Crystal record: HfTaSe2Te2 (Pm)

The starting structure is that of HfSe2 (P-3m1), with half of the Se replaced by Te and half of the Hf replaced by Ta in one ordered arrangement.

VASP relaxed the cell in PBE+D3(BJ), with PBE PAW potentials (Se, Te, Hf_pv, Ta_pv), a 450 eV cutoff, Gaussian smearing of 0.1 eV.

Computing times, on virtual CPUs of a shared server
Method | k-points | One run
PBE+D3(BJ) (VASP) | 6×11×6 | 3.7 min on 1 CPU
One run is the wall time to compute the 6-atom cell from scratch, at fixed geometry with those k-points, plus any analysis of its bands, orbitals and charges, which differs between methods.

The density of states is a broadened average over interpolated bands, and can be 20% or more from the value at the Fermi level itself.

{"space_group": "Pm (No. 6)", "abc_angstrom": [6.336, 3.65, 6.374], "angles": [90, 90.02, 90], "sites": [["Se", "1a", 0.341, 0, 0.7399], ["Se", "1b", 0.8254, 0.5, 0.7353], ["Te", "1b", 0.1699, 0.5, 0.2805], ["Te", "1a", 0.6643, 0, 0.2782], ["Hf", "1a", 0, 0, 0.9787], ["Ta", "1b", 0.4995, 0.5, 0.9873]]}

Method | Formation energy (eV/atom) | Volume per atom (Å³) | Density of states at E_F (states/eV per atom)
PBE+D3(BJ) | −0.786 | 24.57 | 0.45

It has no band gap in PBE+D3(BJ).